Crystal record: EuDyCoGe2 (C2/m)

The starting structure is that of Dy2CoGe2 (C2/m), with the Dy on one of its sites replaced by Eu.

Method
VASP relaxed the atoms and the lattice in PBE+U, with PBE PAW potentials (Co, Ge_d, Eu, Dy_3), a 520 eV cutoff, Gaussian smearing of 0.1 eV, U = 6 eV on Eu f and 7×7×3 k-points along the computed cell's own vectors. The spins are collinear and spin–orbit coupling is left out, so no moment has an orbital part. An atom's moment is the part within a sphere round it, so the atoms' moments needn't add up to the cell's. In a test, a search of spin orders like the one below ended with antiparallel spins for three in four known antiferromagnets, and with parallel ones for seven in eight ferromagnets.

Computing times, on virtual CPUs of a shared Intel Xeon server
Method | k-points | Work | Runs | Total CPU time
PBE+U (VASP) | 7×7×3 | 1 cell of 10 atoms, relaxed | 7 | 21 h
A total includes any relaxation, mostly from another method's geometry, and further runs for band edges, spin states, other properties or references, whose cells and meshes can differ.

The 4f electrons of Dy are frozen in the core, as in Dy³⁺, so no computed moment includes theirs. By Hund's rules the free ion has 10 μB, from spin and orbit together, and a crystal's field can lower that. The PBE+U formation energy is against the pure elements, each relaxed by the same method, and has no fitted corrections. In a test on known compounds, such values lay typically 0.05 eV per atom from measured enthalpies, and over 0.18 in one case of ten. It doesn't show whether the crystal is stable against other compounds.

Results
Property | Method and value
Net spin moment of the 10-atom cell, without the 4f electrons of Dy | PBE+U gives 14.16 μB
Formation energy | PBE+U gives −0.619 eV/atom
Volume | PBE+U gives 21.57 Å³ per atom

In PBE+U the state given has parallel spins, and no gap or one of under 0.1 eV. Its spins started with sizes of 2.5 μB on Co and 7 μB on Eu. The crystal was first relaxed from a start with the spin of Eu opposed to those of the 3d metals, and two other patterns of signs were then tried at that geometry. The first state is the one given. The nearest other had antiparallel spins that cancel, and lay 8 meV per atom of Eu above it. So small a difference leaves the true order open. The relaxation kept the symmetry of the atoms and their starting spins. Any distortions of under 0.02 Å were then averaged out.

Structure
The crystal is monoclinic, C2/m (No. 12), with a = 10.832 Å, b = 4.234 Å, c = 10.791 Å, β = 119.3°. These and the sites are of the conventional cell, and the computed one has 10 atoms.

Element | Site | Position | Spin moment in PBE+U, without the 4f electrons of Dy (μB)
Co | 4i | 0.2729, 0, 0.6087 | −0.06
Ge | 4i | 0.5033, 0, 0.1618 | −0.02
Ge | 4i | 0.3406, 0, 0.4278 | 0.00
Eu | 4i | 0.1773, 0, 0.0992 | 6.73
Dy | 4i | 0.0044, 0, 0.3433 | 0.00